Orthorhombic NbW2RuO8 from first principles

This crystal was derived from NbW2IrO8 (Cmmm; itself made from IrO2 by substitution) by replacing Ir by Ru.

How was it computed?
Structure relaxed by PBE in the program VASP. Relaxed separately: the machine-learned potential PET-OMat-S.

Computing times, on virtual CPUs of a shared server
Method | k-points | One run
PBE (VASP) | 7×7×6 | 2.2 min on 6 CPUs
r2SCAN (VASP) | 7×7×6 | 3.7 min on 12 CPUs
PET-OMat-S | n/a | under 1 s on 1 CPU
One run is the wall time to compute the 12-atom cell from scratch, at fixed geometry with those k-points, plus any analysis of its bands, orbitals and charges, which differs between methods.

A machine-learned potential finds that this structure, once disturbed, distorts and gains at least 15 meV per atom. The density of states is a broadened average over interpolated bands, and can be 20% or more from the value at the Fermi level itself. The orbitals' densities at the program's own Fermi level add up to more than the PBE density of states. Two such values in three are over 10% too low, and some by half.

Where are the atoms?
data_NbW2RuO8
_symmetry_space_group_name_H-M 'Cmmm'
_symmetry_Int_Tables_number 65
_cell_length_a 6.905
_cell_length_b 6.968
_cell_length_c 5.665
_cell_angle_alpha 90
_cell_angle_beta 90
_cell_angle_gamma 90
loop_
_atom_site_label
_atom_site_fract_x
_atom_site_fract_y
_atom_site_fract_z
O1 0.2846 0 0.2549
O2 0 0.2174 0
O3 0 0.203 0.5
Nb1 0 0.5 0.5
W1 0 0 0.2266
Ru1 0 0.5 0

What is known of its stability?
At 0 K, PET-OMat-S finds it unstable against strain.

What does the calculation predict?
Property | PBE | PET-OMat-S
Formation energy (eV/atom) | −1.940 | n/a
Volume per atom (Å³) | 11.36 | 11.99
Density of states within 0.4 eV of E_F (states/eV per atom) | 0.33 | n/a

It has no band gap in PBE, and the states at the Fermi level are mainly W d and Nb d.